Computed properties of Ba2SrGa2 (P-3m1)

Ba2SrGa2 was built from Ba2SrIn2 (P-3m1) by replacing In by Ga.

The DFT code relaxed the cell in r2SCAN, with the DFT code's soft PAW datasets, plane waves to 500 eV, Gaussian smearing of 0.1 eV. A copy was also relaxed with PBEsol.

Computing times, on virtual CPUs of a shared AMD EPYC server
Method | k-points | One run
r2SCAN | 7×7×5 | 38 s on 1 CPU
PBEsol | 7×7×5 | 21 s on 1 CPU
r2SCAN+D4 | 7×7×5 | 62 s on 2 CPUs
HSE06 | 6×6×4 | 55 s on 2 CPUs
HISS+SOC | 6×6×4 | 3.1 min on 8 CPUs
One run is the wall time to compute the 5-atom cell from scratch, at fixed geometry with those k-points, plus any analysis of its bands, orbitals and charges, which differs between methods.

The plasma energy is the unscreened one, from the bands' slopes on the Fermi surface, which was sampled on a fine grid of its own, and not on the k-mesh. It is not the plasmon's energy, which is shifted by transitions between bands. Among metals that have been measured, Drude fits to optical data mostly come within 10% of such values for simple and noble metals. They are up to about 40% lower for transition metals and their compounds, and lower still for strongly correlated ones. The mean over directions is a root mean square. The resistivity is only the part that phonons cause in a perfect, ordered crystal, by the Boltzmann equation with harmonic phonons and no thermal expansion. In tests, half of 74 compounds measured 1.1 to 2 times r2SCAN's value, or 1.2 to 2.1 times PBEsol's, in part from their defects. A quarter measured more, carbides often several times as much, and a few about a third less than was computed. The mean over directions is the inverse of the mean conductivity, and is near a polycrystal's value.

Method | Formation energy (eV/atom) | Volume per atom (Å³) | Resistivity from phonons at 300 K (mean over directions), in μΩ cm | Drude plasma energy (mean over directions), in eV
r2SCAN | −0.320 | 38.35 | n/a | 1.92
PBEsol | −0.270 | 36.24 | 103 | 2.40

It has no band gap in r2SCAN, and the states at the Fermi level are mainly Ga p and Ba d. It has none in HSE06 or HISS+SOC either.

At 0 K, r2SCAN finds no imaginary vibration in a supercell of 40 atoms, though the machine-learned potential MACE-MPA-0 finds a vibration that is very soft or unstable.

The crystal is trigonal (P-3m1). Its primitive cell in POSCAR format:
Ba2SrGa2
1.0
5.537 0 0
-2.7685 4.7952 0
0 0 7.2215
Sr Ga Ba
1 2 2
Direct
0 0 0
0.3333 0.6667 0.86
0.6667 0.3333 0.14
0.3333 0.6667 0.3304
0.6667 0.3333 0.6696